Relaxed structures: NbN

The amount of Zn in NbN was varied, by putting it in place of one Nb atom in cells of 36, 16 and 8 atoms. In each cell the atoms and the lattice relaxed.

NbN (P-6m2), relaxed in revTPSS (VASP):
{"group": "P-6m2", "cell": {"a": 2.948, "c": 2.879}, "sites": [["N", "1b", 0, 0, 0.5], ["Nb", "1e", "2/3", "1/3", 0]]}

Zn substituting for Nb in NbN (P-6m2), 5.56% Zn, relaxed in r2SCAN (our DFT code):
{"group": "R3m", "cell": {"a": 8.871, "c": 17.162}, "sites": [["N", "9b", 0.1019, 0.551, 0.4191], ["N", "9b", 0.1023, 0.5511, 0.2478], ["N", "9b", 0.1101, 0.5551, 0.7488], ["N", "9b", 0.1105, 0.5553, 0.5834], ["N", "9b", 0.1108, 0.2217, 0.417], ["N", "9b", 0.111, 0.5555, 0.9173], ["Nb", "3a", 0, 0, 0.1664], ["Nb", "3a", 0, 0, 0.3341], ["Nb", "3a", 0, 0, 0.5036], ["Nb", "3a", 0, 0, 0.8302], ["Nb", "3a", 0, 0, 0.9992], ["Nb", "18c", 0.0001, 0.3343, 0.5], ["Nb", "18c", 0.0003, 0.3346, 0.3333], ["Zn", "3a", 0, 0, 0.6668]]}

Zn substituting for Nb in NbN (P-6m2), 5.56% Zn, relaxed in PBEsol (Quantum ESPRESSO):
{"group": "R3m", "cell": {"a": 8.812, "c": 17.044}, "sites": [["N", "9b", 0.101, 0.5505, 0.7526], ["N", "9b", 0.1013, 0.5506, 0.5808], ["N", "9b", 0.1103, 0.5552, 0.0822], ["N", "9b", 0.1107, 0.5553, 0.9166], ["N", "9b", 0.1108, 0.2216, 0.7503], ["N", "9b", 0.1111, 0.2222, 0.584], ["Nb", "3a", 0, 0, 0.1635], ["Nb", "3a", 0, 0, 0.3326], ["Nb", "3a", 0, 0, 0.4997], ["Nb", "3a", 0, 0, 0.6674], ["Nb", "3a", 0, 0, 0.837], ["Nb", "18c", 0.0005, 0.3347, 0.6667], ["Nb", "18c", 0.001, 0.3334, 0.1667], ["Zn", "3a", 0, 0, 0.0002]]}

Zn substituting for Nb in NbN (P-6m2), 5.56% Zn, relaxed in LDA (our DFT code):
{"group": "R3m", "cell": {"a": 8.767, "c": 16.951}, "sites": [["N", "9b", 0.1013, 0.5506, 0.4192], ["N", "9b", 0.1015, 0.5508, 0.2476], ["N", "9b", 0.1104, 0.5552, 0.7489], ["N", "9b", 0.1107, 0.5553, 0.5833], ["N", "9b", 0.1108, 0.2216, 0.417], ["N", "9b", 0.1111, 0.2222, 0.2506], ["Nb", "3a", 0, 0, 0.1664], ["Nb", "3a", 0, 0, 0.3341], ["Nb", "3a", 0, 0, 0.5038], ["Nb", "3a", 0, 0, 0.83], ["Nb", "3a", 0, 0, 0.9992], ["Nb", "18c", 0.0007, 0.3326, 0.6667], ["Nb", "18c", 0.001, 0.3334, 0.8333], ["Zn", "3a", 0, 0, 0.6668]]}

Zn substituting for Nb in NbN (P-6m2), 5.56% Zn, relaxed in HSE06 (our DFT code):
{"group": "R3m", "cell": {"a": 8.82, "c": 17.053}, "sites": [["N", "9b", 0.1009, 0.5504, 0.419], ["N", "9b", 0.1013, 0.5506, 0.2478], ["N", "9b", 0.1101, 0.555, 0.7488], ["N", "9b", 0.1106, 0.5553, 0.5834], ["N", "9b", 0.1107, 0.2214, 0.417], ["N", "9b", 0.1111, 0.2222, 0.2506], ["Nb", "3a", 0, 0, 0.1664], ["Nb", "3a", 0, 0, 0.3341], ["Nb", "3a", 0, 0, 0.5037], ["Nb", "3a", 0, 0, 0.8301], ["Nb", "3a", 0, 0, 0.9992], ["Nb", "18c", 0, 0.3342, 0.5], ["Nb", "18c", 0.0003, 0.3345, 0.3333], ["Zn", "3a", 0, 0, 0.6668]]}

Zn substituting for Nb in NbN (P-6m2), 12.5% Zn, relaxed in r2SCAN (our DFT code):
{"group": "P-6m2", "cell": {"a": 5.919, "c": 5.692}, "sites": [["N", "2h", "1/3", "2/3", 0.2447], ["N", "6n", 0.3261, 0.163, 0.2559], ["Nb", "1f", "2/3", "1/3", 0.5], ["Nb", "3j", 0.1653, 0.3306, 0], ["Nb", "3k", 0.1647, 0.3295, 0.5], ["Zn", "1e", "2/3", "1/3", 0]]}

Zn substituting for Nb in NbN (P-6m2), 12.5% Zn, relaxed in PBEsol (Quantum ESPRESSO):
{"group": "P-6m2", "cell": {"a": 5.88, "c": 5.658}, "sites": [["N", "2h", "1/3", "2/3", 0.2449], ["N", "6n", 0.3249, 0.1625, 0.2568], ["Nb", "1f", "2/3", "1/3", 0.5], ["Nb", "3j", 0.1653, 0.3306, 0], ["Nb", "3k", 0.1648, 0.3297, 0.5], ["Zn", "1e", "2/3", "1/3", 0]]}

Zn substituting for Nb in NbN (P-6m2), 12.5% Zn, relaxed in LDA (our DFT code):
{"group": "P-6m2", "cell": {"a": 5.848, "c": 5.624}, "sites": [["N", "2h", "1/3", "2/3", 0.2451], ["N", "6n", 0.3256, 0.1628, 0.2562], ["Nb", "1f", "2/3", "1/3", 0.5], ["Nb", "3j", 0.1654, 0.3308, 0], ["Nb", "3k", 0.1649, 0.3297, 0.5], ["Zn", "1e", "2/3", "1/3", 0]]}

Zn substituting for Nb in NbN (P-6m2), 12.5% Zn, relaxed in HSE06 (our DFT code):
{"group": "P-6m2", "cell": {"a": 5.886, "c": 5.663}, "sites": [["N", "2g", 0, 0, 0.2445], ["N", "6n", 0.5038, 0.0077, 0.2566], ["Nb", "1d", "1/3", "2/3", 0.5], ["Nb", "3j", 0.3368, 0.1684, 0], ["Nb", "3k", 0.3371, 0.1685, 0.5], ["Zn", "1c", "1/3", "2/3", 0]]}

Zn substituting for Nb in NbN (P-6m2), 25% Zn, relaxed in r2SCAN (our DFT code):
8
Lattice="-1.4865 -2.5748 2.8176 1.4865 2.5748 2.8176 -4.4348 2.5604 -2.8176" pbc="T T T"
N -2.982 1.721 -1.409
Zn -3.009 0.02 0
Nb -4.416 2.566 0
Nb -1.484 2.573 0
Nb -2.944 5.116 0
N 0.046 1.69 1.33
N -2.982 1.721 1.409
N -1.44 -0.885 1.487

Zn substituting for Nb in NbN (P-6m2), 25% Zn, relaxed in PBEsol (Quantum ESPRESSO):
8
Lattice="-1.4766 -2.5576 2.8023 1.4766 2.5576 2.8023 -4.4045 2.5429 -2.8023" pbc="T T T"
N -2.966 1.712 -1.401
Zn -2.986 0.019 0
Nb -4.389 2.549 0
Nb -1.471 2.554 0
Nb -2.925 5.084 0
N 0.051 1.676 1.321
N -2.966 1.712 1.401
N -1.426 -0.882 1.481

Zn substituting for Nb in NbN (P-6m2), 25% Zn, relaxed in LDA (our DFT code):
8
Lattice="-1.4688 -2.5441 2.7833 1.4688 2.5441 2.7833 -4.3779 2.5276 -2.7833" pbc="T T T"
N -2.945 1.7 -1.392
Zn -2.973 0.021 0
Nb -4.362 2.533 0
Nb -1.46 2.539 0
Nb -2.906 5.055 0
N 0.049 1.668 1.316
N -2.945 1.7 1.392
N -1.419 -0.877 1.467

Zn substituting for Nb in NbN (P-6m2), 25% Zn, relaxed in revTPSS (VASP):
8
Lattice="-1.484 -2.5704 2.8246 1.484 2.5704 2.8246 -4.4234 2.5539 -2.8246" pbc="T T T"
N -2.976 1.718 -1.412
Zn -2.995 0.016 0
Nb -4.408 2.559 0
Nb -1.48 2.568 0
Nb -2.937 5.108 0
N 0.049 1.686 1.334
N -2.976 1.718 1.412
N -1.435 -0.885 1.49

Zn substituting for Nb in NbN (P-6m2), 25% Zn, relaxed in HSE06 (our DFT code):
8
Lattice="-1.4793 -2.5623 2.8019 1.4793 2.5623 2.8019 -4.4174 2.5504 -2.8019" pbc="T T T"
N -2.974 1.717 -1.401
Zn -2.99 0.018 0
Nb -4.397 2.558 0
Nb -1.483 2.564 0
Nb -2.934 5.091 0
N 0.048 1.681 1.317
N -2.974 1.717 1.401
N -1.432 -0.882 1.485
